Relaxed structures: Ge3Si3N8

In Ge3Si3N8, one N atom in 16 (next to 3 Si) was replaced by C or O. All runs used one cell of 28 atoms, in which the atoms and the lattice relaxed.

C substituting for N (next to 3 Si) in Ge3Si3N8 (P-6), 1 in 16, spin-polarized, relaxed in PBEsol (VASP):
{"group": "P-6", "cell": {"a": 7.899, "c": 5.979}, "sites": [["C", "1a", 0, 0, 0], ["Ge", "6l", 0.5043, 0.0671, 0.251], ["N", "1b", 0, 0, 0.5], ["N", "2i", "2/3", "1/3", 0.2491], ["N", "3j", 0.0241, 0.38, 0], ["N", "3k", 0.0125, 0.3624, 0.5], ["N", "6l", 0.0313, 0.7051, 0.2525], ["Si", "3j", 0.1022, 0.8379, 0], ["Si", "3k", 0.0964, 0.8421, 0.5]]}

O substituting for N (next to 3 Si) in Ge3Si3N8 (P-6), 1 in 16, spin-polarized, relaxed in PBEsol (VASP):
{"group": "P-6", "cell": {"a": 7.895, "c": 5.994}, "sites": [["Ge", "6l", 0.1706, 0.7697, 0.2506], ["N", "1f", "2/3", "1/3", 0.5], ["N", "2h", "1/3", "2/3", 0.2501], ["N", "3j", 0.0154, 0.6955, 0], ["N", "3k", 0.0168, 0.7022, 0.5], ["N", "6l", 0.3477, 0.0421, 0.2493], ["O", "1e", "2/3", "1/3", 0], ["Si", "3j", 0.4045, 0.171, 0], ["Si", "3k", 0.4138, 0.178, 0.5]]}
